Relaxed structures: Pt3Ag5

In Pt3Ag5, a fraction x of the Pt atoms was replaced by Ni. Every composition used one cell of 8 atoms with 3 of these sites, and the atoms and the lattice relaxed.

Pt3Ag5 (Cmmm), relaxed in LDA (SIESTA):
{"group": "Cmmm", "cell": {"a": 7.838, "b": 8.115, "c": 3.904}, "sites": [["Ag", "2b", 0, 0.5, 0], ["Ag", "4e", 0.25, 0.25, 0], ["Ag", "4j", 0, 0.254, 0.5], ["Pt", "2a", 0, 0, 0], ["Pt", "4h", 0.2418, 0, 0.5]]}

NiPt2Ag5 (Cmmm), spin-polarized, relaxed in PBEsol (our DFT code):
{"group": "Cmmm", "cell": {"a": 7.777, "b": 8.194, "c": 3.863}, "sites": [["Ag", "2b", 0, 0.5, 0], ["Ag", "4e", 0.25, 0.25, 0], ["Ag", "4j", 0, 0.2543, 0.5], ["Ni", "2a", 0, 0, 0], ["Pt", "4h", 0.2305, 0, 0.5]]}

NiPt2Ag5 (Cmmm), spin-polarized, relaxed in HSE06 (our DFT code):
{"group": "Cmmm", "cell": {"a": 7.949, "b": 8.21, "c": 3.978}, "sites": [["Ag", "2b", 0, 0.5, 0], ["Ag", "4e", 0.25, 0.25, 0], ["Ag", "4j", 0, 0.2503, 0.5], ["Ni", "2a", 0, 0, 0], ["Pt", "4h", 0.2381, 0, 0.5]]}

NiPt2Ag5 (Cmmm), spin-polarized, relaxed in LDA (SIESTA):
{"group": "Cmmm", "cell": {"a": 7.731, "b": 8.135, "c": 3.817}, "sites": [["Ag", "2b", 0, 0.5, 0], ["Ag", "4e", 0.25, 0.25, 0], ["Ag", "4j", 0, 0.2536, 0.5], ["Ni", "2a", 0, 0, 0], ["Pt", "4h", 0.2305, 0, 0.5]]}

Ni2PtAg5 (Cmmm), relaxed in PBEsol (our DFT code):
{"group": "Cmmm", "cell": {"a": 7.707, "b": 7.97, "c": 3.867}, "sites": [["Ag", "2b", 0, 0.5, 0], ["Ag", "4e", 0.25, 0.25, 0], ["Ag", "4j", 0, 0.2543, 0.5], ["Ni", "4h", 0.2345, 0, 0.5], ["Pt", "2a", 0, 0, 0]]}

Ni3Ag5 (Cmmm), spin-polarized, relaxed in r2SCAN (our DFT code):
{"group": "Cmmm", "cell": {"a": 7.85, "b": 7.864, "c": 3.81}, "sites": [["Ag", "2b", 0, 0.5, 0], ["Ag", "4e", 0.25, 0.25, 0], ["Ag", "4j", 0, 0.2429, 0.5], ["Ni", "2a", 0, 0, 0], ["Ni", "4h", 0.2323, 0, 0.5]]}

Ni3Ag5 (Cmmm), spin-polarized, relaxed in PBEsol (our DFT code):
{"group": "Cmmm", "cell": {"a": 7.722, "b": 7.8, "c": 3.793}, "sites": [["Ag", "2b", 0, 0.5, 0], ["Ag", "4e", 0.25, 0.25, 0], ["Ag", "4h", 0.2412, 0, 0.5], ["Ni", "2a", 0, 0, 0], ["Ni", "4j", 0, 0.238, 0.5]]}
